Tetragonal MgNb2Si2 from first principles

MgNb2Si2 was built from MgMo2Si2 (P4/mbm) by replacing Mo by Nb.

Method
We optimised the atoms and lattice with plane-wave PBEsol in our DFT code, keeping the symmetry. For comparison we relaxed it with the hybrid HSE06 (our DFT code).

Computing times, on virtual CPUs of a shared AMD EPYC server
Method | k-points | One run
PBEsol (our DFT code) | 5×5×9 | 15 s on 1 CPU
r2SCAN (our DFT code) | 5×5×9 | 36 s on 1 CPU
HSE06 (our DFT code) | 5×5×9 | 55 s on 4 CPUs
HISS+SOC (our DFT code) | 5×5×9 | 2.8 min on 16 CPUs
PBEsol+DMFT (w2dynamics) | 10×6×6 | not given
One run is the wall time to compute the 10-atom cell from scratch, at fixed geometry with those k-points, plus any analysis of its bands, orbitals and charges, which differs between methods. DMFT's k-points and times are for primitive cells, which can have fewer atoms, and one run covers its bands and all the iterations of its loop.

The resistivity is only the part that phonons cause in a perfect, ordered crystal, by the Boltzmann equation with harmonic phonons and no thermal expansion. In tests, half of 74 compounds measured 1.1 to 2 times r2SCAN's value, or 1.2 to 2.1 times PBEsol's, in part from their defects. A quarter measured more, carbides often several times as much, and a few about a third less than was computed. The mean over directions is the inverse of the mean conductivity, and is near a polycrystal's value. HSE06 tends to make a metal's bands too wide and its moments too large, so a GGA is often nearer to measurement.

Properties
Property | PBEsol | HSE06
Formation energy (eV/atom) | −0.491 | −0.506
Volume per atom (Å³) | 15.79 | 15.89
Resistivity from phonons at 300 K (mean over directions), in μΩ cm | 30.6 | n/a
Bulk modulus (GPa) | 154 | n/a

It has no band gap in PBEsol, and the states at the Fermi level are mainly Nb d. It has none in HSE06 or HISS+SOC either. BLYP in the program VASP disagrees on the formation energy, giving −0.283 eV/atom. Local-orbital optB88-vdW in the program CP2K disagrees on the formation energy, giving −0.295 eV/atom. Dynamical mean-field theory (PBEsol+DMFT in w2dynamics; U = 3 eV and J = 0.48 eV on Nb d) describes the paramagnet at 600 K. Such results depend on U and J. The paramagnet is a Fermi liquid. It has a mass enhancement of 1.1 and no large unscreened d moment.

Stability
At 0 K, PBEsol finds no imaginary vibration in a supercell of 160 atoms.

Structure
The crystal is tetragonal (P4/mbm). Its primitive cell in POSCAR format:
MgNb2Si2
1.0
6.7697 0 0
0 6.7697 0
0 0 3.4452
Mg Si Nb
2 4 4
Direct
0 0 0
0.5 0.5 0
0.3728 0.8728 0
0.6272 0.1272 0
0.1272 0.3728 0
0.8728 0.6272 0
0.1653 0.6653 0.5
0.8347 0.3347 0.5
0.3347 0.1653 0.5
0.6653 0.8347 0.5